Relaxed structures: NbPO5

In NbPO5, a fraction x of the Nb atoms was replaced by Sb. Every composition used one cell of 14 atoms with 2 of these sites, and the atoms and the lattice relaxed.

NbSbP2O10 (P4mm), relaxed in PBEsol:
{"group": "P4mm", "cell": {"a": 6.456, "c": 3.937}, "sites": [["Nb", "1a", 0, 0, 0.7295], ["O", "1a", 0, 0, 0.2766], ["O", "1b", 0.5, 0.5, 0.7075], ["O", "4e", 0, 0.3046, 0.7823], ["O", "4f", 0.192, 0.5, 0.2365], ["P", "2c", 0, 0.5, 0.0023], ["Sb", "1b", 0.5, 0.5, 0.2065]]}

SbPO5 (P4/nmm), unstable to distortion according to a learned potential, relaxed in PBEsol:
{"group": "P4/nmm", "origin": 2, "cell": {"a": 6.445, "c": 3.876}, "sites": [["O", "2c", 0.25, 0.25, 0.2943], ["O", "8i", 0.0574, 0.75, 0.2342], ["P", "2a", 0.25, 0.75, 0], ["Sb", "2c", 0.25, 0.25, 0.7949]]}
